Relaxed structures: LaCuSi

A uniaxial stress strained LaCuSi along [11-20]. Positive strain is tensile. The atoms and the rest of the lattice relaxed, so that the only stress is the imposed one.

LaCuSi (P63/mmc), relaxed in r2SCAN:
{"group": "P6_3/mmc", "cell": {"a": 4.219, "c": 8.374}, "sites": [["Cu", "2c", "1/3", "2/3", 0.25], ["La", "2a", 0, 0, 0], ["Si", "2d", "1/3", "2/3", 0.75]]}

LaCuSi (P63/mmc), -1.5% uniaxial strain along [11-20], relaxed in r2SCAN:
{"group": "Cmcm", "cell": {"a": 4.155, "b": 7.32, "c": 8.433}, "sites": [["Cu", "4c", 0, 0.3346, 0.25], ["La", "4a", 0, 0, 0], ["Si", "4c", 0, 0.3329, 0.75]]}

LaCuSi (P63/mmc), -1.5% uniaxial strain along [11-20], relaxed in PBEsol:
{"group": "Cmcm", "cell": {"a": 4.116, "b": 7.247, "c": 8.29}, "sites": [["Cu", "4c", 0, 0.3347, 0.25], ["La", "4a", 0, 0, 0], ["Si", "4c", 0, 0.3329, 0.75]]}

LaCuSi (P63/mmc), -3% uniaxial strain along [11-20], relaxed in r2SCAN:
{"group": "Cmcm", "cell": {"a": 4.092, "b": 7.33, "c": 8.508}, "sites": [["Cu", "4c", 0, 0.3362, 0.25], ["La", "4a", 0, 0, 0], ["Si", "4c", 0, 0.3325, 0.75]]}

LaCuSi (P63/mmc), -3% uniaxial strain along [11-20], relaxed in PBEsol:
{"group": "Cmcm", "cell": {"a": 4.054, "b": 7.253, "c": 8.387}, "sites": [["Cu", "4c", 0, 0.3364, 0.25], ["La", "4a", 0, 0, 0], ["Si", "4c", 0, 0.3327, 0.75]]}

LaCuSi (P63/mmc), -4.5% uniaxial strain along [11-20], relaxed in r2SCAN:
{"group": "Cmcm", "cell": {"a": 4.029, "b": 7.336, "c": 8.614}, "sites": [["Cu", "4c", 0, 0.3383, 0.25], ["La", "4a", 0, 0, 0], ["Si", "4c", 0, 0.3323, 0.75]]}

LaCuSi (P63/mmc), -4.5% uniaxial strain along [11-20], relaxed in PBEsol:
{"group": "Cmcm", "cell": {"a": 3.991, "b": 7.263, "c": 8.495}, "sites": [["Cu", "4c", 0, 0.3386, 0.25], ["La", "4a", 0, 0, 0], ["Si", "4c", 0, 0.3325, 0.75]]}

LaCuSi (P63/mmc), -4.5% uniaxial strain along [11-20], relaxed in HSE06:
{"group": "Cmcm", "cell": {"a": 4.089, "b": 7.436, "c": 8.365}, "sites": [["Cu", "4c", 0, 0.3359, 0.25], ["La", "4a", 0, 0, 0], ["Si", "4c", 0, 0.3333, 0.75]]}

LaCuSi (P63/mmc), -4.5% uniaxial strain along [11-20], other dimensions held, relaxed in r2SCAN:
{"group": "Cmcm", "cell": {"a": 4.029, "b": 7.307, "c": 8.374}, "sites": [["Cu", "4c", 0, 0.3372, 0.25], ["La", "4a", 0, 0, 0], ["Si", "4c", 0, 0.3322, 0.75]]}

LaCuSi (P63/mmc), -4.5% uniaxial strain along [11-20], other dimensions held, relaxed in PBEsol:
{"group": "Cmcm", "cell": {"a": 3.991, "b": 7.238, "c": 8.218}, "sites": [["Cu", "4c", 0, 0.3375, 0.25], ["La", "4a", 0, 0, 0], ["Si", "4c", 0, 0.3324, 0.75]]}
